Relaxed structures: Be2B

Films of Be2B with (111) faces were cut to different thicknesses. Each has the bulk's composition, and bare surfaces. The in-plane lattice was held at the bulk's, and all atoms relaxed.

Be2B (Fm-3m), relaxed in PBE (GPAW):
{"group": "Fm-3m", "cell": {"a": 4.581}, "sites": [["B", "4a", 0, 0, 0], ["Be", "8c", 0.25, 0.25, 0.25]]}

The (111) surface of Be2B (Fm-3m), 7.9 Å film, relaxed in PBE (GPAW):
9
Lattice="3.2391 0 0 -1.6196 2.8051 0 0 0 19.5968" pbc="T T F"
Be 0 0 6.789
B 0 1.87 7.201
Be 1.62 0.935 7.646
Be 0 1.87 9.215
B 1.62 0.935 9.798
Be 0 0 10.382
Be 1.62 0.935 11.951
B 0 0 12.396
Be 0 1.87 12.808

The (111) surface of Be2B (Fm-3m), 10.6 Å film, relaxed in PBE (GPAW):
12
Lattice="3.2391 0 0 -1.6196 2.8051 0 0 0 22.2355" pbc="T T F"
Be 0 0 6.694
B 0 1.87 7.153
Be 1.62 0.935 7.698
Be 0 1.87 9.136
B 1.62 0.935 9.814
Be 0 0 10.417
Be 1.62 0.935 11.818
B 0 0 12.422
Be 0 1.87 13.1
Be 0 0 14.537
B 0 1.87 15.082
Be 1.62 0.935 15.541

The (111) surface of Be2B (Fm-3m), 13.2 Å film, relaxed in PBE (GPAW):
15
Lattice="3.2391 0 0 -1.6196 2.8051 0 0 0 24.8742" pbc="T T F"
Be 0 0 6.67
B 0 1.87 7.144
Be 1.62 0.935 7.71
Be 0 1.87 9.133
B 1.62 0.935 9.796
Be 0 0 10.428
Be 1.62 0.935 11.79
B 0 0 12.437
Be 0 1.87 13.084
Be 0 0 14.446
B 0 1.87 15.078
Be 1.62 0.935 15.741
Be 0 1.87 17.164
B 1.62 0.935 17.731
Be 0 0 18.204

The (111) surface of Be2B (Fm-3m), 15.8 Å film, relaxed in PBE (GPAW):
18
Lattice="3.2391 0 0 -1.6196 2.8051 0 0 0 27.5129" pbc="T T F"
Be 0 0 6.764
B 0 1.87 7.198
Be 1.62 0.935 7.7
Be 0 1.87 9.202
B 1.62 0.935 9.801
Be 0 0 10.438
Be 1.62 0.935 11.824
B 0 0 12.423
Be 0 1.87 13.103
Be 0 0 14.41
B 0 1.87 15.09
Be 1.62 0.935 15.689
Be 0 1.87 17.075
B 1.62 0.935 17.712
Be 0 0 18.311
Be 1.62 0.935 19.813
B 0 0 20.315
Be 0 1.87 20.749
